Monoclinic TlFeW2O8 from first principles

The starting structure is that of LiGaW2O8 (P2/c), with Ga replaced by Fe, and Li replaced by Tl.

Method
VASP relaxed the atoms and the lattice in PBE+U, with PBE PAW potentials (O, Fe_pv, W_sv, Tl_d), a 520 eV cutoff, Gaussian smearing of 0.05 eV, U = 5.3 eV on Fe d, U = 6.2 eV on W d and 2×4×5 k-points along the computed cell's own vectors. r2SCAN was run once at that geometry, with no U, from the same starting spins. The spins are collinear and spin–orbit coupling is left out, so no moment has an orbital part. An atom's moment is the part within a sphere round it, so the atoms' moments needn't add up to the cell's. In a test, such moments on V to Ni lay typically 0.2 to 0.4 μB from measured ordered moments. In a test, a search of spin orders like the one below ended with antiparallel spins for three in four known antiferromagnets, and with parallel ones for seven in eight ferromagnets.

Computing times, on virtual CPUs of a shared server
Method | k-points | Work | Runs | Total CPU time
PBE+U (VASP) | 2×4×5 | 1 cell of 24 atoms, relaxed | 5 | 3.2 h
r2SCAN (VASP) | 2×4×5 | 1 cell of 24 atoms, fixed geometry | 1 | 53 min
A total includes any relaxation, mostly from another method's geometry, and further runs for band edges, spin states, other properties or references, whose cells and meshes can differ.

The PBE+U formation energy is against the pure elements, each relaxed by the same method but with no U on Fe or W. It includes the fitted corrections of Wang et al. (2021) that the Materials Project uses: −0.687 eV for each O, −2.256 eV for each Fe and −4.438 eV for each W. In a test on known compounds, such values lay typically 0.05 eV per atom from measured enthalpies, and over 0.18 in one case of ten. It doesn't show whether the crystal is stable against other compounds.

Structure
The crystal is monoclinic (P2/c). Its 24-atom cell in JSON:
{"lattice_angstrom": [[11.0996, 0.0, 0.025], [0.0, 5.8616, 0.0], [-0.0952, 0.0, 5.1083]], "species": ["O", "O", "O", "O", "O", "O", "O", "O", "O", "O", "O", "O", "O", "O", "O", "O", "Fe", "Fe", "W", "W", "W", "W", "Tl", "Tl"], "fractional": [[0.9035, 0.6257, 0.4087], [0.8875, 0.8737, 0.9222], [0.1125, 0.8737, 0.5778], [0.1125, 0.1263, 0.0778], [0.8875, 0.1263, 0.4222], [0.7043, 0.9136, 0.5492], [0.679, 0.3739, 0.6326], [0.0965, 0.6257, 0.0913], [0.0965, 0.3743, 0.5913], [0.9035, 0.3743, 0.9087], [0.321, 0.3739, 0.8674], [0.2957, 0.0864, 0.4508], [0.321, 0.6261, 0.3674], [0.679, 0.6261, 0.1326], [0.7043, 0.0864, 0.0492], [0.2957, 0.9136, 0.9508], [0.0, 0.6589, 0.75], [0.0, 0.3411, 0.25], [0.7888, 0.8251, 0.2402], [0.2112, 0.8251, 0.2598], [0.7888, 0.1749, 0.7402], [0.2112, 0.1749, 0.7598], [0.5, 0.7213, 0.75], [0.5, 0.2787, 0.25]]}

Spin moments in μB, in the same order of atoms:
PBE+U: 0.02 0.08 0.08 −0.08 −0.08 −0.01 0.00 0.02 −0.02 −0.02 0.00 0.01 0.00 0.00 0.01 −0.01 4.32 −4.32 0.01 0.01 −0.01 −0.01 0.00 0.00
r2SCAN: 0.03 0.12 0.12 −0.12 −0.12 −0.01 0.00 0.03 −0.03 −0.03 0.00 0.01 0.00 0.00 0.01 −0.01 4.13 −4.13 0.01 0.01 −0.01 −0.01 0.00 0.00

Results
Property | Method and value
Net spin moment of the 24-atom cell | PBE+U gives 0.00 μB, r2SCAN gives 0.00 μB
Formation energy | PBE+U gives −1.953 eV/atom
Volume | PBE+U gives 13.85 Å³ per atom

In PBE+U the state given has antiparallel spins that cancel, and a gap at the computed k-points. Its spins started with sizes of 5 μB on Fe. The crystal was first relaxed from a start with parallel spins, and one other pattern of signs was then tried at that geometry. That lay 2 meV per atom of Fe below the first state, so it was relaxed in its turn and is the one given. The first had parallel spins, with a net moment of 10.00 μB for this cell. So small a difference leaves the true order open. The relaxation kept the symmetry of the atoms and their starting spins. Any distortions of under 0.02 Å were then averaged out.